Relaxed structures: In4Al3P2As5

In In4Al3P2As5, one P atom in 6 (next to 4 In) was replaced by Si or Ge. All runs used one cell of 42 atoms, in which the atoms and the lattice relaxed.

In4Al3P2As5 (Cm), relaxed in r2SCAN+D3(BJ):
{"group": "Cm", "cell": {"a": 7.142, "b": 4.123, "c": 23.776, "beta": 95.75}, "sites": [["Al", "2a", 0.1804, 0.5, 0.0409], ["Al", "2a", 0.251, 0, 0.7532], ["Al", "2a", 0.3899, 0, 0.1696], ["As", "2a", 0.0031, 0, 0.009], ["As", "2a", 0.0739, 0.5, 0.7217], ["As", "2a", 0.1413, 0, 0.4244], ["As", "2a", 0.2854, 0, 0.8561], ["As", "2a", 0.4242, 0, 0.2724], ["In", "2a", 0.0368, 0.5, 0.6103], ["In", "2a", 0.1047, 0, 0.3141], ["In", "2a", 0.3219, 0.5, 0.466], ["In", "2a", 0.466, 0.5, 0.898], ["P", "2a", 0.2137, 0.5, 0.141], ["P", "2a", 0.3578, 0.5, 0.5733]]}

Si substituting for P (next to 4 In) in In4Al3P2As5 (Cm), 1 in 6, relaxed in r2SCAN:
42
Lattice="-0.0007 7.1703 -0.0002 -6.2107 3.5857 -0.0004 -2.0691 1.1946 23.8609" pbc="T T T"
In -6.21 3.585 2.433
In -2.07 3.585 2.42
In -4.14 7.171 2.433
As -2.069 1.2 3.419
As -4.136 4.778 3.419
As -6.214 8.363 3.419
Al -2.07 1.203 5.872
Al -4.133 4.776 5.871
Al -6.217 8.362 5.871
As -6.197 5.968 6.618
As -2.07 5.99 6.618
As -4.153 9.553 6.617
In -4.135 2.395 9.278
In -6.217 5.979 9.278
In -2.071 5.968 9.278
P -6.211 3.585 10.176
Si -2.07 3.585 10.193
P -4.141 7.171 10.176
In -6.21 3.585 12.721
In -2.07 3.585 12.724
In -4.14 7.171 12.721
As -4.143 4.782 13.767
As -6.208 8.367 13.767
As -2.07 8.362 13.767
In -4.15 4.786 16.383
In -6.201 8.371 16.383
In -2.071 8.354 16.384
As -4.132 2.395 17.382
As -6.218 5.98 17.381
As -2.07 5.966 17.382
Al -4.138 2.391 19.827
Al -6.211 5.976 19.827
Al -2.07 5.973 19.827
P -6.21 3.585 20.506
P -2.069 3.585 20.51
P -4.14 7.171 20.506
Al -2.068 3.584 22.89
Al -4.14 7.172 22.887
Al -6.212 10.755 22.887
As -2.069 1.194 23.649
As -4.14 4.78 23.64
As -6.21 8.366 23.649

Si substituting for P (next to 4 In) in In4Al3P2As5 (Cm), 1 in 6, relaxed in PBEsol:
42
Lattice="-0.0009 7.1519 -0.0003 -6.195 3.5767 -0.0007 -2.063 1.1912 23.7728" pbc="T T T"
In -6.195 3.576 2.424
In -2.066 3.576 2.408
In -4.13 7.152 2.424
As -2.064 1.197 3.407
As -4.125 4.765 3.407
As -6.2 8.341 3.406
Al -2.064 1.201 5.86
Al -4.121 4.763 5.86
Al -6.203 8.339 5.859
As -6.18 5.952 6.602
As -2.065 5.976 6.602
As -4.144 9.528 6.602
In -4.127 2.387 9.252
In -6.199 5.963 9.253
In -2.066 5.956 9.252
P -6.195 3.576 10.134
Si -2.065 3.576 10.149
P -4.13 7.153 10.134
In -6.194 3.576 12.667
In -2.063 3.575 12.672
In -4.129 7.152 12.667
As -4.131 4.769 13.711
As -6.192 8.345 13.711
As -2.064 8.341 13.711
In -4.141 4.775 16.317
In -2.065 8.331 16.318
In -6.183 8.351 16.317
As -4.12 2.39 17.313
As -2.065 5.949 17.313
As -6.203 5.965 17.313
Al -4.127 2.385 19.759
Al -6.195 5.961 19.758
Al -2.064 5.958 19.759
P -6.194 3.576 20.423
P -2.063 3.575 20.429
P -4.129 7.152 20.423
Al -2.062 3.574 22.806
Al -4.129 7.154 22.802
Al -6.196 10.727 22.802
As -2.063 1.191 23.562
As -4.129 4.768 23.551
As -6.193 8.344 23.562

Si substituting for P (next to 4 In) in In4Al3P2As5 (Cm), 1 in 6, relaxed in r2SCAN+D3(BJ):
42
Lattice="-0.0007 7.1358 -0.0002 -6.1808 3.5685 -0.0004 -2.0591 1.1888 23.7573" pbc="T T T"
In -6.181 3.568 2.42
In -2.061 3.568 2.406
In -4.12 7.136 2.42
As -2.059 1.194 3.405
As -4.116 4.755 3.405
As -6.185 8.323 3.405
Al -2.06 1.198 5.848
Al -4.113 4.753 5.848
Al -6.188 8.321 5.847
As -6.167 5.939 6.588
As -2.06 5.961 6.587
As -4.134 9.507 6.587
In -4.115 2.383 9.234
In -2.061 5.939 9.234
In -6.187 5.951 9.234
P -6.181 3.568 10.129
Si -2.06 3.568 10.148
P -4.121 7.137 10.129
In -6.18 3.568 12.663
In -2.059 3.567 12.668
In -4.12 7.136 12.663
As -4.123 4.759 13.709
As -6.177 8.327 13.709
As -2.06 8.321 13.709
In -4.131 4.763 16.312
In -6.17 8.331 16.312
In -2.06 8.313 16.313
As -4.112 2.383 17.31
As -2.06 5.937 17.31
As -6.188 5.951 17.31
Al -4.118 2.379 19.745
Al -6.181 5.947 19.745
Al -2.06 5.944 19.745
P -6.18 3.568 20.416
P -2.059 3.567 20.421
P -4.12 7.136 20.416
Al -2.058 3.567 22.792
Al -4.12 7.137 22.788
Al -6.182 10.703 22.788
As -2.059 1.188 23.545
As -4.12 4.757 23.536
As -6.18 8.325 23.545

Si substituting for P (next to 4 In) in In4Al3P2As5 (Cm), 1 in 6, relaxed in HSE06:
42
Lattice="-0.0008 7.1697 -0.0001 -6.2103 3.5855 -0.0002 -2.0695 1.1949 23.8718" pbc="T T T"
In -6.21 3.585 2.431
In -2.071 3.585 2.417
In -4.14 7.17 2.431
As -2.07 1.2 3.416
As -4.136 4.778 3.416
As -6.215 8.363 3.416
Al -2.07 1.203 5.872
Al -4.133 4.776 5.872
Al -6.217 8.361 5.872
As -6.197 5.968 6.624
As -2.07 5.989 6.623
As -4.153 9.552 6.623
In -4.137 2.393 9.281
In -6.214 5.978 9.282
In -2.072 5.971 9.281
Si -2.07 3.585 10.205
P -4.14 7.171 10.185
P -6.211 10.754 10.185
In -6.21 3.585 12.73
In -2.07 3.585 12.738
In -4.141 7.17 12.73
As -4.144 4.782 13.776
As -6.207 8.367 13.776
As -2.07 8.36 13.776
In -4.15 4.786 16.393
In -6.201 8.371 16.394
In -2.071 8.353 16.394
As -4.132 2.395 17.388
As -6.218 5.979 17.388
As -2.07 5.966 17.388
Al -4.139 2.391 19.838
Al -6.212 5.976 19.838
Al -2.07 5.973 19.838
P -6.21 3.585 20.513
P -2.069 3.585 20.518
P -4.14 7.171 20.513
Al -2.068 3.584 22.895
Al -4.14 7.171 22.892
Al -6.212 10.754 22.892
As -2.069 1.194 23.66
As -4.14 4.78 23.65
As -6.21 8.365 23.659

Ge substituting for P (next to 4 In) in In4Al3P2As5 (Cm), 1 in 6, relaxed in r2SCAN:
42
Lattice="-0.0006 7.175 -0.0002 -6.2146 3.588 -0.0003 -2.0708 1.1955 23.8812" pbc="T T T"
In -6.214 3.587 2.431
In -2.072 3.588 2.416
In -4.142 7.176 2.431
As -2.07 1.201 3.414
As -4.138 4.781 3.414
As -6.219 8.368 3.414
Al -2.071 1.204 5.865
Al -4.136 4.78 5.865
Al -6.221 8.367 5.865
As -6.2 5.972 6.612
As -2.071 5.995 6.612
As -4.156 9.559 6.612
In -6.201 5.972 9.27
In -2.073 5.995 9.269
In -4.158 9.56 9.269
P -6.215 3.588 10.191
Ge -2.072 3.588 10.212
P -4.143 7.176 10.191
In -6.214 3.587 12.742
In -4.143 7.175 12.742
In -2.071 3.587 12.775
As -4.152 4.788 13.788
As -6.205 8.376 13.789
As -2.072 8.36 13.789
In -4.156 4.791 16.407
In -6.202 8.378 16.407
In -2.072 8.356 16.407
As -4.133 2.397 17.401
As -6.224 5.985 17.401
As -2.072 5.968 17.401
Al -4.141 2.393 19.846
Al -6.216 5.98 19.846
Al -2.072 5.977 19.846
P -2.071 3.587 20.53
P -4.143 7.175 20.524
P -6.215 10.762 20.524
Al -2.069 3.586 22.909
Al -4.143 7.177 22.905
Al -6.216 10.761 22.905
As -2.071 1.195 23.667
As -4.143 4.783 23.657
As -6.214 8.371 23.667

Ge substituting for P (next to 4 In) in In4Al3P2As5 (Cm), 1 in 6, relaxed in PBEsol:
42
Lattice="-0.0009 7.157 -0.0002 -6.1994 3.5792 -0.0004 -2.0651 1.1924 23.7936" pbc="T T T"
In -2.067 3.579 2.404
In -4.133 7.157 2.422
In -6.2 10.735 2.422
As -2.065 1.199 3.401
As -4.128 4.768 3.4
As -6.205 8.346 3.4
Al -2.066 1.202 5.851
Al -4.125 4.766 5.851
Al -6.208 8.345 5.851
As -6.184 5.956 6.595
As -2.066 5.981 6.595
As -4.148 9.534 6.594
In -6.183 5.955 9.243
In -2.068 5.984 9.242
In -4.152 9.534 9.242
Ge -2.067 3.579 10.171
P -4.133 7.158 10.15
P -6.201 10.736 10.15
In -6.198 3.579 12.688
In -2.065 3.578 12.726
In -4.132 7.157 12.688
As -4.141 4.776 13.734
As -2.066 8.339 13.734
As -6.189 8.355 13.734
In -4.147 4.78 16.342
In -2.067 8.333 16.343
In -6.184 8.359 16.343
As -4.121 2.393 17.334
As -6.21 5.971 17.334
As -2.067 5.951 17.334
Al -4.13 2.387 19.779
Al -6.2 5.966 19.779
Al -2.066 5.962 19.779
P -6.199 3.578 20.443
P -4.132 7.158 20.443
P -2.065 3.578 20.45
Al -2.063 3.577 22.826
Al -4.132 7.159 22.821
Al -6.201 10.735 22.821
As -2.065 1.192 23.581
As -4.133 4.772 23.568
As -6.198 8.351 23.581

Ge substituting for P (next to 4 In) in In4Al3P2As5 (Cm), 1 in 6, relaxed in r2SCAN+D3(BJ):
42
Lattice="-0.0006 7.1404 -0.0001 -6.1846 3.5707 -0.0003 -2.0606 1.1899 23.7768" pbc="T T T"
In -2.062 3.57 2.402
In -4.123 7.141 2.418
In -6.185 10.71 2.418
As -2.061 1.196 3.401
As -4.119 4.758 3.4
As -6.19 8.327 3.4
Al -2.061 1.198 5.841
Al -4.116 4.756 5.841
Al -6.192 8.326 5.841
As -6.171 5.942 6.582
As -2.062 5.966 6.582
As -4.137 9.512 6.581
In -6.172 5.943 9.226
In -2.063 5.966 9.225
In -4.137 9.514 9.225
P -6.185 3.57 10.144
P -4.123 7.141 10.144
Ge -2.062 3.571 10.167
In -6.184 3.57 12.682
In -2.061 3.57 12.719
In -4.123 7.141 12.682
As -4.132 4.766 13.729
As -6.174 8.336 13.73
As -2.061 8.319 13.73
In -4.136 4.768 16.335
In -6.171 8.339 16.335
In -2.062 8.316 16.336
As -4.112 2.387 17.329
As -2.062 5.939 17.329
As -6.194 5.957 17.329
Al -4.12 2.382 19.764
Al -2.061 5.948 19.764
Al -6.186 5.952 19.764
P -6.184 3.57 20.434
P -2.06 3.57 20.44
P -4.122 7.141 20.434
Al -2.059 3.569 22.81
Al -4.123 7.143 22.806
Al -6.186 10.71 22.806
As -2.061 1.189 23.563
As -4.123 4.761 23.552
As -6.184 8.331 23.563

Ge substituting for P (next to 4 In) in In4Al3P2As5 (Cm), 1 in 6, relaxed in HSE06:
42
Lattice="-0.0005 7.1757 -0.0001 -6.215 3.5882 -0.0001 -2.0713 1.1959 23.8908" pbc="T T T"
In -6.215 3.588 2.429
In -2.072 3.588 2.413
In -4.143 7.176 2.429
As -2.071 1.202 3.409
As -4.139 4.781 3.409
As -6.22 8.369 3.409
Al -2.071 1.204 5.862
Al -4.137 4.78 5.862
Al -6.222 8.368 5.862
As -6.201 5.972 6.615
As -2.072 5.995 6.615
As -4.157 9.56 6.615
In -6.197 5.97 9.269
In -2.073 6.001 9.269
In -4.162 9.558 9.269
P -6.215 3.588 10.2
Ge -2.071 3.588 10.23
P -4.143 7.176 10.2
In -6.215 3.588 12.753
In -2.072 3.588 12.798
In -4.144 7.176 12.753
As -4.154 4.79 13.797
As -6.204 8.378 13.798
As -2.072 8.358 13.798
In -4.157 4.792 16.418
In -6.202 8.379 16.419
In -2.072 8.357 16.419
As -4.134 2.398 17.407
As -6.224 5.985 17.407
As -2.072 5.968 17.407
Al -4.141 2.393 19.856
Al -6.217 5.981 19.856
Al -2.072 5.977 19.856
P -2.071 3.587 20.537
P -4.143 7.176 20.531
P -6.216 10.763 20.531
Al -2.07 3.587 22.913
Al -4.143 7.177 22.91
Al -6.217 10.763 22.909
As -2.071 1.195 23.676
As -4.143 4.784 23.666
As -6.214 8.372 23.676
